Relaxed structures: Zr5GeSb3

In Zr5GeSb3, one Sb atom in 12 was replaced by Si or Bi. All runs used one cell of 36 atoms, in which the atoms and the lattice relaxed.

Zr5GeSb3 (P63/mcm), relaxed in r2SCAN+D3(BJ)-ATM:
{"group": "P6_3/mcm", "cell": {"a": 8.636, "c": 5.839}, "sites": [["Ge", "2b", 0, 0, 0], ["Sb", "6g", 0, 0.394, 0.25], ["Zr", "4d", "1/3", "2/3", 0], ["Zr", "6g", 0, 0.2644, 0.75]]}

Si substituting for Sb in Zr5GeSb3 (P63/mcm), 1 in 12, relaxed in r2SCAN:
{"group": "Amm2", "cell": {"a": 11.703, "b": 14.976, "c": 8.62}, "sites": [["Ge", "4c", 0.1264, 0, 0.9985], ["Ge", "4c", 0.3779, 0, 0.0033], ["Sb", "2a", 0, 0, 0.607], ["Sb", "4c", 0.2516, 0, 0.3953], ["Sb", "4d", 0, 0.1969, 0.1974], ["Sb", "4e", 0.5, 0.1965, 0.1946], ["Sb", "8f", 0.2509, 0.1974, 0.8035], ["Si", "2b", 0.5, 0, 0.603], ["Zr", "2a", 0, 0, 0.2633], ["Zr", "2b", 0.5, 0, 0.2739], ["Zr", "4c", 0.256, 0, 0.7359], ["Zr", "4d", 0, 0.132, 0.8683], ["Zr", "4e", 0.5, 0.1282, 0.8569], ["Zr", "8f", 0.1255, 0.1659, 0.5007], ["Zr", "8f", 0.2506, 0.1318, 0.1323], ["Zr", "8f", 0.377, 0.1629, 0.5016]]}

Si substituting for Sb in Zr5GeSb3 (P63/mcm), 1 in 12, relaxed in PBEsol:
{"group": "Amm2", "cell": {"a": 11.581, "b": 14.82, "c": 8.535}, "sites": [["Ge", "4c", 0.1263, 0, 0.9984], ["Ge", "4c", 0.3776, 0, 0.0034], ["Sb", "2a", 0, 0, 0.6077], ["Sb", "4c", 0.2514, 0, 0.3944], ["Sb", "4d", 0, 0.1965, 0.197], ["Sb", "4e", 0.5, 0.1961, 0.1941], ["Sb", "8f", 0.251, 0.1969, 0.8039], ["Si", "2b", 0.5, 0, 0.6039], ["Zr", "2a", 0, 0, 0.2641], ["Zr", "2b", 0.5, 0, 0.2744], ["Zr", "4c", 0.2557, 0, 0.7351], ["Zr", "4d", 0, 0.1325, 0.8678], ["Zr", "4e", 0.5, 0.1288, 0.8572], ["Zr", "8f", 0.1255, 0.1661, 0.5006], ["Zr", "8f", 0.2504, 0.1322, 0.1327], ["Zr", "8f", 0.3769, 0.1631, 0.5016]]}

Si substituting for Sb in Zr5GeSb3 (P63/mcm), 1 in 12, relaxed in r2SCAN+D3(BJ)-ATM:
{"group": "Amm2", "cell": {"a": 11.655, "b": 14.919, "c": 8.59}, "sites": [["Ge", "4c", 0.1264, 0, 0.9985], ["Ge", "4c", 0.3778, 0, 0.0033], ["Sb", "2a", 0, 0, 0.6072], ["Sb", "4c", 0.2515, 0, 0.395], ["Sb", "4d", 0, 0.1968, 0.1973], ["Sb", "4e", 0.5, 0.1964, 0.1944], ["Sb", "8f", 0.2509, 0.1972, 0.8037], ["Si", "2b", 0.5, 0, 0.6032], ["Zr", "2a", 0, 0, 0.2635], ["Zr", "2b", 0.5, 0, 0.2741], ["Zr", "4c", 0.2559, 0, 0.7356], ["Zr", "4d", 0, 0.1322, 0.8682], ["Zr", "4e", 0.5, 0.1284, 0.8569], ["Zr", "8f", 0.1255, 0.166, 0.5007], ["Zr", "8f", 0.2506, 0.1319, 0.1324], ["Zr", "8f", 0.377, 0.163, 0.5016]]}

Bi substituting for Sb in Zr5GeSb3 (P63/mcm), 1 in 12, relaxed in r2SCAN:
{"group": "Amm2", "cell": {"a": 11.741, "b": 15.031, "c": 8.686}, "sites": [["Bi", "2a", 0, 0, 0.6074], ["Ge", "4c", 0.1259, 0, 0.9982], ["Ge", "4c", 0.3761, 0, 0.001], ["Sb", "2b", 0.5, 0, 0.6054], ["Sb", "4c", 0.2498, 0, 0.3944], ["Sb", "4d", 0, 0.1971, 0.198], ["Sb", "4e", 0.5, 0.1971, 0.1968], ["Sb", "8f", 0.2502, 0.1969, 0.8025], ["Zr", "2a", 0, 0, 0.2601], ["Zr", "2b", 0.5, 0, 0.2651], ["Zr", "4c", 0.2535, 0, 0.7366], ["Zr", "4d", 0, 0.1336, 0.8717], ["Zr", "4e", 0.5, 0.1322, 0.8675], ["Zr", "8f", 0.1256, 0.1682, 0.4994], ["Zr", "8f", 0.2503, 0.132, 0.132], ["Zr", "8f", 0.3752, 0.167, 0.4995]]}

Bi substituting for Sb in Zr5GeSb3 (P63/mcm), 1 in 12, relaxed in PBEsol:
{"group": "Amm2", "cell": {"a": 11.621, "b": 14.874, "c": 8.596}, "sites": [["Bi", "2a", 0, 0, 0.6081], ["Ge", "4c", 0.1259, 0, 0.9982], ["Ge", "4c", 0.376, 0, 0.0011], ["Sb", "2b", 0.5, 0, 0.6061], ["Sb", "4c", 0.2498, 0, 0.3936], ["Sb", "4d", 0, 0.1968, 0.1977], ["Sb", "4e", 0.5, 0.1968, 0.1965], ["Sb", "8f", 0.2502, 0.1966, 0.8029], ["Zr", "2a", 0, 0, 0.2608], ["Zr", "2b", 0.5, 0, 0.2658], ["Zr", "4c", 0.2534, 0, 0.7358], ["Zr", "4d", 0, 0.1339, 0.8713], ["Zr", "4e", 0.5, 0.1324, 0.8671], ["Zr", "8f", 0.1257, 0.1682, 0.4993], ["Zr", "8f", 0.2502, 0.1323, 0.1324], ["Zr", "8f", 0.3752, 0.1669, 0.4995]]}

Bi substituting for Sb in Zr5GeSb3 (P63/mcm), 1 in 12, relaxed in r2SCAN+D3(BJ)-ATM:
{"group": "Amm2", "cell": {"a": 11.693, "b": 14.975, "c": 8.654}, "sites": [["Bi", "2b", 0.5, 0, 0.6077], ["Ge", "4c", 0.1239, 0, 0.0009], ["Ge", "4c", 0.3741, 0, 0.9983], ["Sb", "2a", 0, 0, 0.6057], ["Sb", "4c", 0.2502, 0, 0.3941], ["Sb", "4d", 0, 0.197, 0.1967], ["Sb", "4e", 0.5, 0.197, 0.1978], ["Sb", "8f", 0.2498, 0.1968, 0.8026], ["Zr", "2a", 0, 0, 0.2653], ["Zr", "2b", 0.5, 0, 0.2604], ["Zr", "4c", 0.2466, 0, 0.7363], ["Zr", "4d", 0, 0.1324, 0.8674], ["Zr", "4e", 0.5, 0.1337, 0.8715], ["Zr", "8f", 0.1248, 0.1669, 0.4996], ["Zr", "8f", 0.2497, 0.1321, 0.1321], ["Zr", "8f", 0.3744, 0.1681, 0.4994]]}
